Relaxed structures: PbCd4S5

In PbCd4S5, every S atom was replaced by Se or Te. Each began in the structure of PbCd4S5, and the atoms and the lattice relaxed within its symmetry.

PbCd4Se5 (R3m), unstable to distortion according to a learned potential, relaxed in PBEsol (VASP):
{"group": "R3m", "cell": {"a": 4.33, "c": 55.531}, "sites": [["Cd", "3a", 0, 0, 0.0056], ["Cd", "3a", 0, 0, 0.1942], ["Cd", "3a", 0, 0, 0.4018], ["Cd", "3a", 0, 0, 0.7981], ["Pb", "3a", 0, 0, 0.5989], ["Se", "3a", 0, 0, 0.1464], ["Se", "3a", 0, 0, 0.3538], ["Se", "3a", 0, 0, 0.5435], ["Se", "3a", 0, 0, 0.7502], ["Se", "3a", 0, 0, 0.9577]]}

PbCd4Te5 (R3m), unstable to distortion according to a learned potential, relaxed in r2SCAN (VASP):
{"group": "R3m", "cell": {"a": 4.655, "c": 59.917}, "sites": [["Cd", "3a", 0, 0, 0.0056], ["Cd", "3a", 0, 0, 0.1942], ["Cd", "3a", 0, 0, 0.4017], ["Cd", "3a", 0, 0, 0.798], ["Pb", "3a", 0, 0, 0.5989], ["Te", "3a", 0, 0, 0.1465], ["Te", "3a", 0, 0, 0.3538], ["Te", "3a", 0, 0, 0.5435], ["Te", "3a", 0, 0, 0.7502], ["Te", "3a", 0, 0, 0.9576]]}

PbCd4Te5 (R3m), unstable to distortion according to a learned potential, relaxed in PBEsol (VASP):
{"group": "R3m", "cell": {"a": 4.609, "c": 59.265}, "sites": [["Cd", "3a", 0, 0, 0.0055], ["Cd", "3a", 0, 0, 0.1942], ["Cd", "3a", 0, 0, 0.4017], ["Cd", "3a", 0, 0, 0.798], ["Pb", "3a", 0, 0, 0.5988], ["Te", "3a", 0, 0, 0.1465], ["Te", "3a", 0, 0, 0.3538], ["Te", "3a", 0, 0, 0.5436], ["Te", "3a", 0, 0, 0.7502], ["Te", "3a", 0, 0, 0.9576]]}

PbCd4Se5 (R3m), held on the lattice of PbCd4S5, relaxed in r2SCAN (VASP):
{"group": "R3m", "cell": {"a": 4.186, "c": 53.719}, "sites": [["Cd", "3a", 0, 0, 0.2019], ["Cd", "3a", 0, 0, 0.5982], ["Cd", "3a", 0, 0, 0.8058], ["Cd", "3a", 0, 0, 0.9943], ["Pb", "3a", 0, 0, 0.4019], ["Se", "3a", 0, 0, 0.0421], ["Se", "3a", 0, 0, 0.2497], ["Se", "3a", 0, 0, 0.4564], ["Se", "3a", 0, 0, 0.646], ["Se", "3a", 0, 0, 0.8535]]}

PbCd4Se5 (R3m), held on the lattice of PbCd4S5, relaxed in PBEsol (VASP):
{"group": "R3m", "cell": {"a": 4.152, "c": 53.205}, "sites": [["Cd", "3a", 0, 0, 0.0057], ["Cd", "3a", 0, 0, 0.1942], ["Cd", "3a", 0, 0, 0.4018], ["Cd", "3a", 0, 0, 0.7981], ["Pb", "3a", 0, 0, 0.5979], ["Se", "3a", 0, 0, 0.1465], ["Se", "3a", 0, 0, 0.3539], ["Se", "3a", 0, 0, 0.5436], ["Se", "3a", 0, 0, 0.7503], ["Se", "3a", 0, 0, 0.9579]]}
